Relaxed structures: CaBr2

In CaBr2, a fraction x of the Br atoms was replaced by Cl. Every composition used one cell of 6 atoms with 4 of these sites, and the atoms and the lattice relaxed.

CaBr2 (Pnnm), relaxed in LDA (CP2K):
{"group": "Pnnm", "cell": {"a": 6.33, "b": 6.754, "c": 4.247}, "sites": [["Br", "4g", 0.247, 0.353, 0], ["Ca", "2a", 0, 0, 0]]}

CaBrCl (P2/m), relaxed in LDA (CP2K):
{"group": "P2/m", "cell": {"a": 6.244, "b": 4.177, "c": 6.517, "beta": 94.21}, "sites": [["Br", "2m", 0.2556, 0, 0.6567], ["Ca", "1a", 0, 0, 0], ["Ca", "1h", 0.5, 0.5, 0.5], ["Cl", "2n", 0.2374, 0.5, 0.1531]]}
